C10CdMn2O10 (P-1)

C10CdMn2O10 was modelled from C10HgMn2O10 (P-1) by replacing Hg by Cd.

Method
The geometry is from r2SCAN+rVV10 (our DFT code, 500 eV cutoff) under symmetry constraints. Single-point runs followed with the hybrid HSE06 (our DFT code). Values from rVV10 (our DFT code) follow a separate relaxation.

Computing times, on virtual CPUs of a shared AMD EPYC server
Method | k-points | One run
r2SCAN+rVV10 (our DFT code) | 3×3×2 | 42 s on 1 CPU
rVV10 (our DFT code) | 3×3×2 | 34 s on 1 CPU
SCAN (VASP) | 3×3×2 | not given
TASK (VASP) | 3×3×2 | not given
CAM-B3LYP (VASP) | 2×2×1 | not given
HSE06 (our DFT code) | 2×2×1 | 42 s on 1 CPU
One run is the wall time to compute the 23-atom cell from scratch, at fixed geometry with those k-points, plus any analysis of its bands, orbitals and charges, which differs between methods.

The properties listed below are for a state with no moment on Mn. The formation energy's elemental references include diamond-cubic C and antiferromagnetic fcc Mn.

Structure
The crystal is triclinic, P-1 (No. 2), with a = 6.045 Å, b = 6.063 Å, c = 9.210 Å, α = 95.7°, β = 91.4°, γ = 98.4°. Its sites are C 2i (0.025, 0.440, 0.186), 2i (0.628, 0.228, 0.133), 2i (0.222, 0.681, 0.588), 2i (0.272, 0.098, 0.739), 2i (0.124, 0.113, 0.322); O 2i (0.473, 0.253, 0.064), 2i (0.121, 0.602, 0.151), 2i (0.361, 0.276, 0.729), 2i (0.284, 0.067, 0.374), 2i (0.275, 0.593, 0.482); Mn 2i (0.867, 0.187, 0.244); Cd 1a (0, 0, 0).

Properties
Band gap (eV): r2SCAN+rVV10 gives 3.30, HSE06 gives 3.94, rVV10 gives 2.84
Formation energy (eV/atom): r2SCAN+rVV10 gives −0.785, rVV10 gives −0.865
Volume per atom (Å³): r2SCAN+rVV10 gives 14.43, rVV10 gives 15.02
Bulk modulus (GPa): rVV10 gives 13

In r2SCAN+rVV10 the gap is indirect; the conduction edge is mainly C p and O p. CAM-B3LYP typically makes a semiconductor's gap 2.5 eV too wide. The hybrid CAM-B3LYP in the program VASP disagrees on the band gap, giving 6.95 eV.

Stability
At 0 K, r2SCAN+rVV10 finds no imaginary vibration at the zone centre.